Computed properties of La2RuCuZn4 (Amm2)

La2RuCuZn4 was modelled from La2PdCuZn4 (Amm2) by replacing Pd by Ru.

How was it computed?
r2SCAN: meta-GGA DFT (our DFT code), gave the structure
HSE06: hybrid DFT (our DFT code), relaxed for itself

Computing times, on virtual CPUs of a shared Intel Xeon server
Method | k-points | One run
r2SCAN (our DFT code) | 5×9×9 | 3.3 min on 2 CPUs
HSE06 (our DFT code) | 4×7×7 | 4.4 min on 4 CPUs
One run is the wall time to compute the 8-atom cell from scratch, at fixed geometry with those k-points, plus any analysis of its bands, orbitals and charges, which differs between methods.

The resistivity is only the part that phonons cause in a perfect, ordered crystal, by the Boltzmann equation with harmonic phonons and no thermal expansion. In tests, half of 74 compounds measured 1.1 to 2 times r2SCAN's value, or 1.2 to 2.1 times PBEsol's, in part from their defects. A quarter measured more, carbides often several times as much, and a few about a third less than was computed. With a mean free path under about 3 nm a real metal's resistivity begins to saturate. That is left out, and may be why PBEsol puts titanium's and vanadium's about 25% high. Vanadium's is 60% high in r2SCAN, which makes its coupling too strong. The mean over directions is the inverse of the mean conductivity, and is near a polycrystal's value. HSE06 tends to make a metal's bands too wide and its moments too large, so a GGA is often nearer to measurement.

Where are the atoms?
data_La2RuCuZn4
_symmetry_space_group_name_H-M 'Amm2'
_symmetry_Int_Tables_number 38
_cell_length_a 7.481
_cell_length_b 4.18
_cell_length_c 9.923
_cell_angle_alpha 90
_cell_angle_beta 90
_cell_angle_gamma 90
loop_
_atom_site_label
_atom_site_fract_x
_atom_site_fract_y
_atom_site_fract_z
Cu1 0.5 0 0.8491
Zn1 0.2021 0 0.7303
Zn2 0.3055 0 0.4114
Ru1 0 0 0.2708
La1 0 0 0.0193
La2 0.5 0 0.1319

What does the calculation predict?
Method | Formation energy (eV/atom) | Volume per atom (Å³) | Resistivity from phonons at 300 K (mean over directions), in μΩ cm
r2SCAN | −0.325 | 19.39 | 72.4
HSE06 | −0.339 | 19.75 | n/a

It has no band gap in r2SCAN. It has none in HSE06 either. VdW-DF2 in the program VASP disagrees on the volume per atom, giving 21.80 Å³.

What is known of its stability?
At 0 K, r2SCAN finds no imaginary vibration in a supercell of 144 atoms.